Crystal record: Ca3P2O8 (Cmce)

Ca3P2O8 was derived from Mg3V2O8 (Cmce) by replacing V by P, then replacing Mg by Ca.

VASP relaxed the cell in r2SCAN, with PBE PAW potentials (O, P, Ca_sv), a 520 eV cutoff, Gaussian smearing of 0.1 eV. That geometry also served for the hybrid HSE06 (VASP). A copy was also relaxed with PBEsol (VASP).

Computing times, on virtual CPUs of a shared Intel Xeon server
Method | k-points | One run
r2SCAN (VASP) | 7×7×4 | 7.8 min on 16 CPUs
PBEsol (VASP) | 7×7×4 | 2.5 min on 12 CPUs
CAM-B3LYP (VASP) | 3×3×2 | 27 min on 16 CPUs
HSE06 (VASP) | 4×4×3 | 2.5 h on 16 CPUs
One run is the wall time to compute the 26-atom cell from scratch, at fixed geometry with those k-points, plus any analysis of its bands, orbitals and charges, which differs between methods. Semilocal runs correct the energies, forces and stresses of CAM-B3LYP (VASP) for a coarse k-mesh, and a single run's time leaves them out.

The formation energy's elemental references include orthorhombic P.

{"space_group": "Cmce (No. 64)", "abc_angstrom": [6.61, 11.634, 8.579], "angles": [90, 90, 90], "sites": [["O", "8f", 0, 0.0084, 0.2683], ["O", "8f", 0, 0.2249, 0.2824], ["O", "16g", 0.306, 0.1161, 0.0183], ["Ca", "4a", 0, 0, 0], ["Ca", "8e", 0.25, 0.3494, 0.25], ["P", "8f", 0, 0.1144, 0.3828]]}

Band gap (eV): r2SCAN gives 4.39, HSE06 gives 5.67, PBEsol gives 3.83
Formation energy (eV/atom): r2SCAN gives −3.037, PBEsol gives −2.867
Volume per atom (Å³): r2SCAN gives 12.69, PBEsol gives 12.60
Harmonic-mean electron mass (m_e): r2SCAN gives 0.876, PBEsol gives 0.793
Harmonic-mean hole mass (m_e): r2SCAN gives 2.91, PBEsol gives 2.83

In r2SCAN the gap is indirect; the valence edge is mainly O p; the conduction edge is mainly Ca d. CAM-B3LYP typically makes a semiconductor's gap 2.5 eV too wide. The hybrid CAM-B3LYP in the program VASP disagrees on the band gap, giving 8.93 eV.

A sample of this composition has been made, with a cell that fits R-3m (Zhai et al., 2009).

At 0 K, the machine-learned potential PET-OMat-S finds no imaginary vibration at the zone centre.